ZrSn2Se6 (P-31c)

ZrSn2Se6 was modelled from ZrSn2S6 (P-31m; itself made from SnS2 by substitution) by rearranging the Zr and Sn atoms into a pattern of space group P-31c, then replacing S by Se.

Method
VASP relaxed the cell in r2SCAN+D3(BJ), with PBE PAW potentials (Se, Zr_sv, Sn_d), a 450 eV cutoff, Gaussian smearing of 0.1 eV. That geometry also served for the hybrid HSE06+D3(BJ) (VASP). A copy was also relaxed with rev-vdW-DF2 (VASP).

Computing times, on virtual CPUs of a shared AMD EPYC server
Method | k-points | One run
r2SCAN+D3(BJ) (VASP) | 6×6×3 | not given
r2SCAN+D3(BJ) (GPAW) | 6×6×3 | 19 min on 8 CPUs
rev-vdW-DF2 (VASP) | 6×6×3 | not given
MVS (VASP) | 6×6×3 | not given
HSE06+D3(BJ) (VASP) | 3×3×2 | not given
HSEsol (VASP) | 3×3×2 | not given
One run is the wall time to compute the 18-atom cell from scratch, at fixed geometry with those k-points, plus any analysis of its bands, orbitals and charges, which differs between methods.

The density of states is a broadened average over interpolated bands, and can be 20% or more from the value at the Fermi level itself.

Properties
Property | Method and value
Band gap (eV) | r2SCAN+D3(BJ) gives 0.32, HSE06+D3(BJ) gives 0.76, rev-vdW-DF2 gives 0.00
Formation energy (eV/atom) | r2SCAN+D3(BJ) gives −0.747, rev-vdW-DF2 gives −0.606
Volume per atom (Å³) | r2SCAN+D3(BJ) gives 26.48, rev-vdW-DF2 gives 26.27
Density of states within 0.4 eV of E_F (states/eV per atom) | rev-vdW-DF2 gives 0.38

In r2SCAN+D3(BJ) the gap is indirect; the valence edge is mainly Se p; the conduction edge is mainly Zr d and Sn s.

Structure
The crystal is trigonal (P-31c). Its primitive cell in extended XYZ format, in Å:
18
Lattice="6.6329 0 0 -3.3164 5.7442 0 0 0 12.5115" pbc="T T T"
Se 2.204 3.814 1.574
Se 2.204 3.833 7.83
Se -2.211 3.833 4.682
Se 4.422 3.814 10.938
Se -1.099 5.74 1.574
Se -1.116 5.73 7.83
Se 1.109 5.73 4.682
Se 1.092 5.74 10.938
Se 5.517 1.917 1.574
Se -1.099 1.907 7.83
Se 1.092 1.907 4.682
Se 1.109 1.917 10.938
Zr 3.313 5.738 0
Zr 3.313 1.909 6.256
Sn 3.313 5.738 6.256
Sn 3.313 1.909 0
Sn -0.003 3.824 0
Sn -0.003 3.824 6.256